RbKMn2Cl6 (Cmmm)

This crystal was built from KMnCl3 (P4/mbm) by replacing 50% of the K by Rb in an ordered pattern.

We optimised the atoms and lattice with plane-wave r2SCAN in VASP, keeping the symmetry. We then ran G0W0@HSE06 (VASP) on the result. For comparison we relaxed it with PBEsol (VASP).

Computing times, on virtual CPUs of a shared AMD EPYC server
Method | k-points | One run
r2SCAN (VASP) | 4×4×5 | not given
r2SCAN (GPAW) | 4×4×5 | 6.9 min on 8 CPUs
PBEsol (VASP) | 4×4×5 | not given
r2SCAN+rVV10 (VASP) | 4×4×5 | not given
HSE06 (Quantum ESPRESSO) | 2×2×3 | not given
DD-r2SCANH (VASP) | 2×2×3 | not given
G0W0@HSE06 (VASP) | 2×2×2 | not given
evGW0@r2SCAN (VASP) | 2×2×2 | not given
PBEsol+DMFT (w2dynamics) | 8×6×6 | not given
One run is the wall time to compute the 10-atom cell from scratch, at fixed geometry with those k-points, plus any analysis of its bands, orbitals and charges, which differs between methods. One run of DD-r2SCANH (VASP) leaves out the run for its permittivity. DMFT's k-points and times are for primitive cells, which can have fewer atoms, and one run covers its bands and all the iterations of its loop.

The G0W0@HSE06 gap is rough, as its basis and k-mesh aren't fully converged. The formation energy's elemental references include antiferromagnetic fcc Mn. The spins were started parallel, and another order may lie lower.

The crystal is orthorhombic, Cmmm (No. 65), with a = 9.922 Å, b = 9.994 Å, c = 5.101 Å. Its sites are Cl 4f (1/4, 1/4, 1/2), 4i (0, 0.287, 0), 4g (0.208, 0, 0); Rb 2c (0, 1/2, 1/2); K 2d (0, 0, 1/2); Mn 4e (1/4, 1/4, 0). Mn has 6 Cl at 2.51 to 2.55 Å.

Property | Method and value
Band gap (eV) | r2SCAN gives 2.32, G0W0@HSE06 gives 4.99, PBEsol gives 0.81
Formation energy (eV/atom) | r2SCAN gives −1.888, PBEsol gives −1.449
Spin moment per atom (μB) | r2SCAN gives 1.00, PBEsol gives 1.00
Volume per atom (Å³) | r2SCAN gives 25.29, PBEsol gives 24.40
Bulk modulus (GPa) | r2SCAN gives 36, PBEsol gives 37
Shear modulus (GPa) | r2SCAN gives 17, PBEsol gives 17

In r2SCAN the valence edge is mainly Mn d and Cl p; the conduction edge is mainly Mn d. The self-consistent evGW0@r2SCAN in the program VASP gives a band gap of 4.68 eV. Dynamical mean-field theory (PBEsol+DMFT in w2dynamics; U = 6.8 eV and J = 0.76 eV on Mn d; a static U of 4 eV on Cl p) describes the paramagnet at 600 K. Such results depend on U and J, and a gap is typically 0.6 eV off. The paramagnet is an insulator, whose gap is set by a wide band with few states. It has a gap of about 4.5 eV and unscreened d moments of up to 4.9 μB.

At 0 K, the machine-learned potential PET-OMat-S finds it unstable, with imaginary vibration in a supercell of 80 atoms (down to 32i cm⁻¹). Its r2SCAN energy of mixing from KMnCl3 and RbMnCl3 in the P4/mbm structure is +3 meV/atom.